Relaxed structures: ScRhCuAl

Films of ScRhCuAl with (110) faces were cut to different thicknesses. Each has the bulk's composition, and bare surfaces. The in-plane lattice was held at the bulk's, and all atoms relaxed.

ScRhCuAl (F-43m), relaxed in PBEsol:
{"group": "F-43m", "cell": {"a": 6.165}, "sites": [["Al", "4b", 0, 0, 0.5], ["Cu", "4d", 0.25, 0.25, 0.75], ["Rh", "4c", 0.25, 0.25, 0.25], ["Sc", "4a", 0, 0, 0]]}

The (110) surface of ScRhCuAl (F-43m), 6.5 Å film, relaxed in r2SCAN:
12
Lattice="6.1958 0 0 0 4.3811 0 0 0 17.3565" pbc="T T F"
Sc 3.125 2.191 6.352
Cu 1.453 0 6.61
Rh 4.761 0 6.624
Al 6.174 2.191 6.58
Al 3.119 0 8.678
Sc 6.158 0 8.678
Rh 1.652 2.191 8.678
Cu 4.515 2.191 8.678
Cu 1.453 0 10.746
Rh 4.761 0 10.732
Al 6.174 2.191 10.776
Sc 3.125 2.191 11.005

The (110) surface of ScRhCuAl (F-43m), 6.5 Å film, relaxed in PBEsol:
12
Lattice="6.1645 0 0 0 4.359 0 0 0 17.3565" pbc="T T F"
Sc 3.111 2.179 6.357
Cu 1.451 0 6.618
Rh 4.729 0 6.634
Al 6.141 2.179 6.592
Al 3.104 0 8.678
Sc 6.131 0 8.678
Rh 1.65 2.179 8.678
Cu 4.487 2.179 8.678
Cu 1.451 0 10.739
Rh 4.729 0 10.722
Al 6.141 2.179 10.764
Sc 3.111 2.179 10.999

The (110) surface of ScRhCuAl (F-43m), 8.7 Å film, relaxed in r2SCAN:
16
Lattice="6.1958 0 0 0 4.3811 0 0 0 19.5347" pbc="T T F"
Sc 3.146 2.191 6.339
Al 6.171 2.191 6.544
Cu 1.406 0 6.617
Rh 4.797 0 6.646
Al 3.106 0 8.581
Rh 1.589 2.191 8.571
Cu 4.597 2.191 8.617
Sc 6.167 0 8.767
Sc 3.069 2.191 10.768
Cu 1.499 0 10.918
Rh 4.687 0 10.963
Al 0.008 2.191 10.953
Rh 1.699 2.191 12.889
Cu 4.503 2.191 12.918
Al 3.073 0 12.991
Sc 0.048 0 13.196

The (110) surface of ScRhCuAl (F-43m), 8.7 Å film, relaxed in PBEsol:
16
Lattice="6.1645 0 0 0 4.359 0 0 0 19.5347" pbc="T T F"
Sc 3.13 2.179 6.35
Cu 1.407 0 6.634
Al 6.139 2.179 6.554
Rh 4.765 0 6.662
Al 3.09 0 8.602
Rh 1.584 2.179 8.577
Cu 4.57 2.179 8.619
Sc 6.137 0 8.769
Sc 3.055 2.179 10.766
Cu 1.488 0 10.916
Al 0.008 2.179 10.933
Rh 4.666 0 10.958
Rh 1.682 2.179 12.873
Cu 4.489 2.179 12.901
Al 3.057 0 12.98
Sc 0.048 0 13.184

The (110) surface of ScRhCuAl (F-43m), 10.9 Å film, relaxed in r2SCAN:
20
Lattice="6.1958 0 0 0 4.3811 0 0 0 21.7129" pbc="T T F"
Sc 3.149 2.191 6.329
Cu 1.416 0 6.601
Rh 4.788 0 6.643
Al 6.172 2.191 6.564
Al 3.112 0 8.577
Rh 1.606 2.191 8.61
Cu 4.572 2.191 8.648
Sc 6.184 0 8.751
Cu 1.603 0 10.856
Rh 4.592 0 10.856
Sc 3.067 2.191 10.856
Al 6.186 2.191 10.856
Sc 6.184 0 12.962
Al 3.112 0 13.136
Rh 1.606 2.191 13.103
Cu 4.572 2.191 13.065
Cu 1.416 0 15.112
Rh 4.788 0 15.07
Al 6.172 2.191 15.149
Sc 3.149 2.191 15.384

The (110) surface of ScRhCuAl (F-43m), 10.9 Å film, relaxed in PBEsol:
20
Lattice="6.1645 0 0 0 4.359 0 0 0 21.7129" pbc="T T F"
Sc 3.133 2.179 6.347
Cu 1.413 0 6.623
Al 6.139 2.179 6.581
Rh 4.757 0 6.665
Al 3.095 0 8.597
Rh 1.603 2.179 8.616
Cu 4.545 2.179 8.655
Sc 6.155 0 8.761
Cu 1.596 0 10.856
Rh 4.571 0 10.856
Sc 3.052 2.179 10.856
Al 6.157 2.179 10.856
Sc 6.155 0 12.952
Al 3.095 0 13.116
Rh 1.603 2.179 13.097
Cu 4.545 2.179 13.058
Rh 4.757 0 15.047
Cu 1.413 0 15.09
Al 6.139 2.179 15.132
Sc 3.133 2.179 15.366

The (110) surface of ScRhCuAl (F-43m), 13.1 Å film, relaxed in r2SCAN:
24
Lattice="6.1958 0 0 0 4.3811 0 0 0 23.8912" pbc="T T F"
Sc 3.148 2.191 6.326
Cu 1.417 0 6.596
Rh 4.788 0 6.63
Al 6.173 2.191 6.552
Al 3.108 0 8.587
Rh 1.603 2.191 8.601
Cu 4.574 2.191 8.633
Sc 6.178 0 8.733
Sc 3.087 2.191 10.845
Al 6.193 2.191 10.844
Cu 1.571 0 10.863
Rh 4.628 0 10.873
Al 3.095 0 13.047
Sc 6.185 0 13.046
Rh 1.531 2.191 13.018
Cu 4.669 2.191 13.028
Sc 3.08 2.191 15.158
Cu 1.476 0 15.259
Rh 4.701 0 15.29
Al 0.01 2.191 15.305
Al 3.075 0 17.339
Rh 1.69 2.191 17.261
Cu 4.514 2.191 17.295
Sc 0.05 0 17.565

The (110) surface of ScRhCuAl (F-43m), 13.1 Å film, relaxed in PBEsol:
24
Lattice="6.1645 0 0 0 4.359 0 0 0 23.8912" pbc="T T F"
Sc 3.133 2.179 6.348
Cu 1.414 0 6.624
Al 6.139 2.179 6.575
Rh 4.757 0 6.658
Al 3.092 0 8.612
Rh 1.6 2.179 8.614
Cu 4.546 2.179 8.645
Sc 6.148 0 8.75
Al 6.163 2.179 10.843
Cu 1.565 0 10.874
Rh 4.605 0 10.879
Sc 3.072 2.179 10.851
Al 3.08 0 13.048
Sc 6.154 0 13.04
Rh 1.523 2.179 13.012
Cu 4.647 2.179 13.017
Sc 3.066 2.179 15.141
Cu 1.464 0 15.246
Rh 4.682 0 15.277
Al 0.01 2.179 15.279
Rh 1.675 2.179 17.233
Al 3.057 0 17.316
Cu 4.497 2.179 17.267
Sc 0.05 0 17.543
